Relaxed structures: GaAl3N4

In GaAl3N4, one N atom in 16 (site 1 of 4) was replaced by C, O or S. All runs used one cell of 32 atoms, in which the atoms and the lattice relaxed.

C substituting for N (site 1 of 4) in GaAl3N4 (P3m1), 1 in 16, spin-polarized, relaxed in LDA (Quantum ESPRESSO):
{"group": "P3m1", "cell": {"a": 6.221, "c": 10.104}, "sites": [["Al", "1a", 0, 0, 0.5035], ["Al", "1a", 0, 0, 0.9953], ["Al", "1c", "2/3", "1/3", 0.7561], ["Al", "3d", 0.0007, 0.5004, 0.9984], ["Al", "3d", 0.0053, 0.5026, 0.4989], ["Al", "3d", 0.1674, 0.3347, 0.7506], ["C", "1c", "2/3", "1/3", 0.5651], ["Ga", "1c", "2/3", "1/3", 0.2498], ["Ga", "3d", 0.1657, 0.3314, 0.247], ["N", "1a", 0, 0, 0.3159], ["N", "1a", 0, 0, 0.8078], ["N", "1c", "2/3", "1/3", 0.0561], ["N", "3d", 0.003, 0.5015, 0.3124], ["N", "3d", 0.003, 0.5015, 0.8124], ["N", "3d", 0.1659, 0.3317, 0.0552], ["N", "3d", 0.1668, 0.3336, 0.562]]}

O substituting for N (site 1 of 4) in GaAl3N4 (P3m1), 1 in 16, relaxed in LDA (Quantum ESPRESSO):
{"group": "P3m1", "cell": {"a": 6.23, "c": 10.065}, "sites": [["Al", "1a", 0, 0, 0.5015], ["Al", "1a", 0, 0, 0.9967], ["Al", "1c", "2/3", "1/3", 0.7572], ["Al", "3d", 0.0011, 0.5006, 0.9975], ["Al", "3d", 0.0076, 0.5038, 0.5015], ["Al", "3d", 0.1662, 0.3324, 0.7507], ["Ga", "1c", "2/3", "1/3", 0.2485], ["Ga", "3d", 0.1666, 0.3333, 0.2482], ["N", "1a", 0, 0, 0.3143], ["N", "1a", 0, 0, 0.8084], ["N", "1c", "2/3", "1/3", 0.0535], ["N", "3d", 0.0004, 0.5002, 0.8083], ["N", "3d", 0.1661, 0.3323, 0.5626], ["N", "3d", 0.1663, 0.3326, 0.0536], ["N", "3d", 0.5003, 0.0006, 0.3156], ["O", "1c", "2/3", "1/3", 0.5662]]}

S substituting for N (site 1 of 4) in GaAl3N4 (P3m1), 1 in 16, relaxed in LDA (Quantum ESPRESSO):
{"group": "P3m1", "cell": {"a": 6.293, "c": 10.192}, "sites": [["Al", "1a", 0, 0, 0.5055], ["Al", "1a", 0, 0, 0.9969], ["Al", "1c", "2/3", "1/3", 0.783], ["Al", "3d", 0.0046, 0.5023, 0.0003], ["Al", "3d", 0.0545, 0.5273, 0.4893], ["Al", "3d", 0.166, 0.3321, 0.7521], ["Ga", "1c", "2/3", "1/3", 0.2453], ["Ga", "3d", 0.1653, 0.3305, 0.2461], ["N", "1a", 0, 0, 0.3165], ["N", "1a", 0, 0, 0.8118], ["N", "1c", "2/3", "1/3", 0.048], ["N", "3d", 0.0001, 0.5001, 0.3066], ["N", "3d", 0.006, 0.503, 0.8146], ["N", "3d", 0.163, 0.3261, 0.5661], ["N", "3d", 0.1656, 0.3312, 0.0554], ["S", "1c", "2/3", "1/3", 0.5612]]}
